Computed properties of AgNbMoAl (P4mm)

This crystal was modelled from TiNbMoAl (P4mm) by replacing Ti by Ag.

Our DFT code relaxed the cell in r2SCAN, with our DFT code's soft PAW datasets, plane waves to 500 eV, Gaussian smearing of 0.1 eV. A copy was also relaxed with the hybrid HSE06 (our DFT code).

Computing times, on virtual CPUs of a shared AMD EPYC server
Method | k-points | One run
r2SCAN (our DFT code) | 12×12×7 | 50 s on 1 CPU
LAK (VASP) | 12×12×7 | not given
HSE06 (our DFT code) | 10×10×6 | 43 s on 4 CPUs
One run is the wall time to compute the 4-atom cell from scratch, at fixed geometry with those k-points, plus any analysis of its bands, orbitals and charges, which differs between methods.

The plasma energy is the unscreened one, from the bands' slopes on the Fermi surface, which was sampled on a fine grid of its own, and not on the k-mesh. It is not the plasmon's energy, which is shifted by transitions between bands. Among metals that have been measured, Drude fits to optical data mostly come within 10% of such values for simple and noble metals. They are up to about 40% lower for transition metals and their compounds, and lower still for strongly correlated ones. The mean over directions is a root mean square, and can be far from the value in any one direction: here the values in the basal plane and along c differ by a factor of up to 1.6. The product ρλ of resistivity and mean free path follows from the Fermi surface alone, which was sampled on a fine grid of its own, and not on the k-mesh. It assumes one mean free path λ for all electrons, and gives neither ρ nor λ by itself. The smaller it is, the less resistivity a thin film's or wire's surfaces add. As a guide to real films it is rough: among metals that have been measured, fits to resistivity against thickness match it for some, and are larger for most, at times tenfold. The mean over directions is a harmonic one, and can be far from the value in any one direction: here the values in the basal plane and along c differ by a factor of up to 2.5. HSE06 tends to make a metal's bands too wide and its moments too large, so a GGA is often nearer to measurement.

The crystal is tetragonal (P4mm). Its primitive cell in POSCAR format:
AgNbMoAl
1.0
3.3504 0 0
0 3.3504 0
0 0 6.033
Al Ag Nb Mo
1 1 1 1
Direct
0.5 0.5 0.7448
0 0 0.9661
0 0 0.4667
0.5 0.5 0.2754

Formation energy (eV/atom): r2SCAN gives 0.124, HSE06 gives 0.125
Volume per atom (Å³): r2SCAN gives 16.93, HSE06 gives 16.90
Drude plasma energy (mean over directions), in eV: r2SCAN gives 4.06
Resistivity times mean free path, ρλ (mean over directions), in 10⁻¹⁶ Ω m²: r2SCAN gives 11.9

It has no band gap in r2SCAN, and the states at the Fermi level are mainly Mo d and Nb d. It has none in HSE06 either.

At 0 K, PBEsol in our DFT code finds an imaginary vibration in a supercell of 128 atoms, which may only come from too few k-points, though PBEsol in the program GPAW finds no imaginary vibration at the zone centre. In r2SCAN it is unstable against its elements.